Relaxed structures: TiGe2

Biaxial strain was applied to TiGe2 in the (010) plane. Positive strain is tensile. The atoms and the rest of the lattice relaxed, so that the only stress is the imposed one.

TiGe2 (Fddd), relaxed in rVV10+SOC (our DFT code):
{"group": "Fddd", "origin": 2, "cell": {"a": 5.134, "b": 8.745, "c": 8.861}, "sites": [["Ge", "16f", 0.125, 0.2957, 0.125], ["Ti", "8b", 0.125, 0.125, 0.625]]}

TiGe2 (Fddd), relaxed in r2SCAN+SOC (our DFT code):
{"group": "Fddd", "origin": 2, "cell": {"a": 5.044, "b": 8.625, "c": 8.734}, "sites": [["Ge", "16f", 0.125, 0.2937, 0.125], ["Ti", "8b", 0.125, 0.125, 0.625]]}

TiGe2 (Fddd), -0.5% biaxial strain in the (010) plane, relaxed in r2SCAN (our DFT code):
{"group": "Fddd", "origin": 2, "cell": {"a": 5.02, "b": 8.637, "c": 8.688}, "sites": [["Ge", "16f", 0.125, 0.2937, 0.125], ["Ti", "8b", 0.125, 0.125, 0.625]]}

TiGe2 (Fddd), -0.5% biaxial strain in the (010) plane, relaxed in PBEsol (Quantum ESPRESSO):
{"group": "Fddd", "origin": 2, "cell": {"a": 4.976, "b": 8.537, "c": 8.676}, "sites": [["Ge", "16f", 0.125, 0.2941, 0.125], ["Ti", "8b", 0.125, 0.125, 0.625]]}

TiGe2 (Fddd), -0.5% biaxial strain in the (010) plane, relaxed in rVV10+SOC (our DFT code):
{"group": "Fddd", "origin": 2, "cell": {"a": 5.109, "b": 8.755, "c": 8.817}, "sites": [["Ge", "16f", 0.125, 0.2956, 0.125], ["Ti", "8b", 0.125, 0.125, 0.625]]}

TiGe2 (Fddd), -0.5% biaxial strain in the (010) plane, relaxed in r2SCAN+SOC (our DFT code):
{"group": "Fddd", "origin": 2, "cell": {"a": 5.018, "b": 8.637, "c": 8.69}, "sites": [["Ge", "16f", 0.125, 0.2937, 0.125], ["Ti", "8b", 0.125, 0.125, 0.625]]}

TiGe2 (Fddd), -0.5% biaxial strain in the (010) plane, relaxed in HSE06 (our DFT code):
{"group": "Fddd", "origin": 2, "cell": {"a": 5.017, "b": 8.615, "c": 8.635}, "sites": [["Ge", "16f", 0.125, 0.2948, 0.125], ["Ti", "8b", 0.125, 0.125, 0.625]]}

TiGe2 (Fddd), +0.5% biaxial strain in the (010) plane, relaxed in r2SCAN (our DFT code):
{"group": "Fddd", "origin": 2, "cell": {"a": 5.071, "b": 8.613, "c": 8.776}, "sites": [["Ge", "16f", 0.125, 0.2939, 0.125], ["Ti", "8b", 0.125, 0.125, 0.625]]}

TiGe2 (Fddd), +0.5% biaxial strain in the (010) plane, relaxed in PBEsol (Quantum ESPRESSO):
{"group": "Fddd", "origin": 2, "cell": {"a": 5.026, "b": 8.515, "c": 8.763}, "sites": [["Ge", "16f", 0.125, 0.2941, 0.125], ["Ti", "8b", 0.125, 0.125, 0.625]]}

TiGe2 (Fddd), +0.5% biaxial strain in the (010) plane, relaxed in rVV10+SOC (our DFT code):
{"group": "Fddd", "origin": 2, "cell": {"a": 5.16, "b": 8.735, "c": 8.906}, "sites": [["Ge", "16f", 0.125, 0.2958, 0.125], ["Ti", "8b", 0.125, 0.125, 0.625]]}

TiGe2 (Fddd), +0.5% biaxial strain in the (010) plane, relaxed in r2SCAN+SOC (our DFT code):
{"group": "Fddd", "origin": 2, "cell": {"a": 5.069, "b": 8.613, "c": 8.778}, "sites": [["Ge", "16f", 0.125, 0.2938, 0.125], ["Ti", "8b", 0.125, 0.125, 0.625]]}

TiGe2 (Fddd), +0.5% biaxial strain in the (010) plane, relaxed in HSE06 (our DFT code):
{"group": "Fddd", "origin": 2, "cell": {"a": 5.068, "b": 8.582, "c": 8.722}, "sites": [["Ge", "16f", 0.125, 0.2948, 0.125], ["Ti", "8b", 0.125, 0.125, 0.625]]}

TiGe2 (Fddd), +1% biaxial strain in the (010) plane, relaxed in r2SCAN (our DFT code):
{"group": "Fddd", "origin": 2, "cell": {"a": 5.096, "b": 8.602, "c": 8.819}, "sites": [["Ge", "16f", 0.125, 0.2939, 0.125], ["Ti", "8b", 0.125, 0.125, 0.625]]}

TiGe2 (Fddd), +1% biaxial strain in the (010) plane, relaxed in PBEsol (Quantum ESPRESSO):
{"group": "Fddd", "origin": 2, "cell": {"a": 5.051, "b": 8.504, "c": 8.807}, "sites": [["Ge", "16f", 0.125, 0.2942, 0.125], ["Ti", "8b", 0.125, 0.125, 0.625]]}

TiGe2 (Fddd), +1% biaxial strain in the (010) plane, relaxed in rVV10+SOC (our DFT code):
{"group": "Fddd", "origin": 2, "cell": {"a": 5.186, "b": 8.726, "c": 8.95}, "sites": [["Ge", "16f", 0.125, 0.296, 0.125], ["Ti", "8b", 0.125, 0.125, 0.625]]}

TiGe2 (Fddd), +1% biaxial strain in the (010) plane, relaxed in r2SCAN+SOC (our DFT code):
{"group": "Fddd", "origin": 2, "cell": {"a": 5.094, "b": 8.602, "c": 8.821}, "sites": [["Ge", "16f", 0.125, 0.2938, 0.125], ["Ti", "8b", 0.125, 0.125, 0.625]]}

TiGe2 (Fddd), +1% biaxial strain in the (010) plane, relaxed in HSE06 (our DFT code):
{"group": "Fddd", "origin": 2, "cell": {"a": 5.093, "b": 8.57, "c": 8.765}, "sites": [["Ge", "16f", 0.125, 0.2948, 0.125], ["Ti", "8b", 0.125, 0.125, 0.625]]}

TiGe2 (Fddd), +1% biaxial strain in the (010) plane, other dimensions held, relaxed in r2SCAN (our DFT code):
{"group": "Fddd", "origin": 2, "cell": {"a": 5.096, "b": 8.625, "c": 8.819}, "sites": [["Ge", "16f", 0.125, 0.294, 0.125], ["Ti", "8b", 0.125, 0.125, 0.625]]}

TiGe2 (Fddd), +1% biaxial strain in the (010) plane, other dimensions held, relaxed in PBEsol (Quantum ESPRESSO):
{"group": "Fddd", "origin": 2, "cell": {"a": 5.051, "b": 8.525, "c": 8.807}, "sites": [["Ge", "16f", 0.125, 0.2942, 0.125], ["Ti", "8b", 0.125, 0.125, 0.625]]}

TiGe2 (Fddd), +1% biaxial strain in the (010) plane, other dimensions held, relaxed in rVV10+SOC (our DFT code):
{"group": "Fddd", "origin": 2, "cell": {"a": 5.186, "b": 8.745, "c": 8.95}, "sites": [["Ge", "16f", 0.125, 0.296, 0.125], ["Ti", "8b", 0.125, 0.125, 0.625]]}

TiGe2 (Fddd), +1% biaxial strain in the (010) plane, other dimensions held, relaxed in r2SCAN+SOC (our DFT code):
{"group": "Fddd", "origin": 2, "cell": {"a": 5.094, "b": 8.625, "c": 8.821}, "sites": [["Ge", "16f", 0.125, 0.2939, 0.125], ["Ti", "8b", 0.125, 0.125, 0.625]]}

TiGe2 (Fddd), +1% biaxial strain in the (010) plane, other dimensions held, relaxed in HSE06 (our DFT code):
{"group": "Fddd", "origin": 2, "cell": {"a": 5.093, "b": 8.597, "c": 8.765}, "sites": [["Ge", "16f", 0.125, 0.2949, 0.125], ["Ti", "8b", 0.125, 0.125, 0.625]]}
